Relaxed structures: AlSb

In AlSb, one Sb atom in 16 was replaced by P or Ge. All runs used one cell of 32 atoms, in which the atoms and the lattice relaxed.

P substituting for Sb in AlSb (F-43m), 1 in 16, relaxed in r2SCAN (VASP):
{"group": "I-43m", "cell": {"a": 12.272}, "sites": [["Al", "8c", 0.1146, 0.1146, 0.8854], ["Al", "24g", 0.1252, 0.3734, 0.6266], ["P", "2a", 0, 0, 0], ["Sb", "6b", 0, 0, 0.5], ["Sb", "24g", 0.0004, 0.2467, 0.7533]]}

P substituting for Sb in AlSb (F-43m), 1 in 16, relaxed in PBE (VASP):
{"group": "I-43m", "cell": {"a": 12.366}, "sites": [["Al", "8c", 0.1144, 0.1144, 0.8856], ["Al", "24g", 0.1253, 0.3734, 0.6266], ["P", "2a", 0, 0, 0], ["Sb", "6b", 0, 0, 0.5], ["Sb", "24g", 0.0004, 0.2467, 0.7533]]}

Ge substituting for Sb in AlSb (F-43m), 1 in 16, relaxed in r2SCAN (VASP):
{"group": "I-43m", "cell": {"a": 12.309}, "sites": [["Al", "8c", 0.1163, 0.1163, 0.8837], ["Al", "24g", 0.1256, 0.3742, 0.6258], ["Ge", "2a", 0, 0, 0], ["Sb", "6b", 0, 0, 0.5], ["Sb", "24g", 0.0012, 0.2481, 0.7519]]}

Ge substituting for Sb in AlSb (F-43m), 1 in 16, relaxed in PBE (VASP):
{"group": "I-43m", "cell": {"a": 12.405}, "sites": [["Al", "8c", 0.1164, 0.1164, 0.8836], ["Al", "24g", 0.1256, 0.3743, 0.6257], ["Ge", "2a", 0, 0, 0], ["Sb", "6b", 0, 0, 0.5], ["Sb", "24g", 0.0013, 0.2481, 0.7519]]}
